Relaxed structures: Cu2S

In Cu2S, every Cu atom was replaced by Li, Ag or In. Each began in the structure of Cu2S, and the atoms and the lattice relaxed within its symmetry.

Li2S (Pn-3m), unstable to distortion according to a learned potential, relaxed in r2SCAN (VASP):
{"group": "Pn-3m", "origin": 2, "cell": {"a": 5.214}, "sites": [["Li", "4c", 0, 0, 0.5], ["S", "2a", 0.25, 0.25, 0.25]]}

Ag2S (Pn-3m), relaxed in r2SCAN (VASP):
{"group": "Pn-3m", "origin": 2, "cell": {"a": 5.385}, "sites": [["Ag", "4c", 0, 0, 0.5], ["S", "2a", 0.25, 0.25, 0.25]]}

In2S (Pn-3m), unstable to distortion according to a learned potential, relaxed in r2SCAN (VASP):
{"group": "Pn-3m", "origin": 2, "cell": {"a": 6.453}, "sites": [["In", "4c", 0, 0, 0.5], ["S", "2a", 0.25, 0.25, 0.25]]}
